Relaxed structures: V3Pt

In V3Pt, one V atom in 24 was replaced by Fe or Hf. All runs used one cell of 32 atoms, in which the atoms and the lattice relaxed.

Fe substituting for V in V3Pt (Pm-3n), 1 in 24, spin-polarized, relaxed in PBEsol:
{"group": "I-4m2", "cell": {"a": 9.487, "c": 9.498}, "sites": [["Fe", "2a", 0, 0, 0], ["Pt", "8i", 0, 0.2509, 0.3736], ["Pt", "8i", 0, 0.2511, 0.8732], ["V", "2b", 0, 0, 0.5], ["V", "2c", 0, 0.5, 0.25], ["V", "2d", 0, 0.5, 0.75], ["V", "4e", 0, 0, 0.2497], ["V", "4f", 0, 0.5, 0.0006], ["V", "16j", 0.1244, 0.2477, 0.1226], ["V", "16j", 0.1257, 0.2488, 0.6232]]}

Fe substituting for V in V3Pt (Pm-3n), 1 in 24, spin-polarized, relaxed in r2SCAN (doubtful):
{"group": "I-4m2", "cell": {"a": 9.569, "c": 9.592}, "sites": [["Fe", "2a", 0, 0, 0], ["Pt", "8i", 0, 0.2496, 0.876], ["Pt", "8i", 0, 0.2507, 0.3755], ["V", "2b", 0, 0, 0.5], ["V", "2c", 0, 0.5, 0.25], ["V", "2d", 0, 0.5, 0.75], ["V", "4e", 0, 0, 0.2507], ["V", "4f", 0, 0.5, 0.0005], ["V", "16j", 0.1258, 0.249, 0.625], ["V", "16j", 0.1261, 0.25, 0.1247]]}

Hf substituting for V in V3Pt (Pm-3n), 1 in 24, relaxed in PBEsol:
{"group": "I-4m2", "cell": {"a": 9.558, "c": 9.58}, "sites": [["Hf", "2a", 0, 0, 0], ["Pt", "8i", 0, 0.2506, 0.377], ["Pt", "8i", 0, 0.2539, 0.8738], ["V", "2b", 0, 0, 0.5], ["V", "2c", 0, 0.5, 0.25], ["V", "2d", 0, 0.5, 0.75], ["V", "4e", 0, 0, 0.2648], ["V", "4f", 0, 0.5, 0.501], ["V", "16j", 0.1244, 0.2497, 0.626], ["V", "16j", 0.126, 0.2536, 0.1272]]}

Hf substituting for V in V3Pt (Pm-3n), 1 in 24, relaxed in r2SCAN:
{"group": "I-4m2", "cell": {"a": 9.616, "c": 9.641}, "sites": [["Hf", "2a", 0, 0, 0], ["Pt", "8i", 0, 0.2508, 0.3767], ["Pt", "8i", 0, 0.2541, 0.8742], ["V", "2b", 0, 0, 0.5], ["V", "2c", 0, 0.5, 0.25], ["V", "2d", 0, 0.5, 0.75], ["V", "4e", 0, 0, 0.266], ["V", "4f", 0, 0.5, 0.501], ["V", "16j", 0.1241, 0.2498, 0.6261], ["V", "16j", 0.1263, 0.2535, 0.127]]}
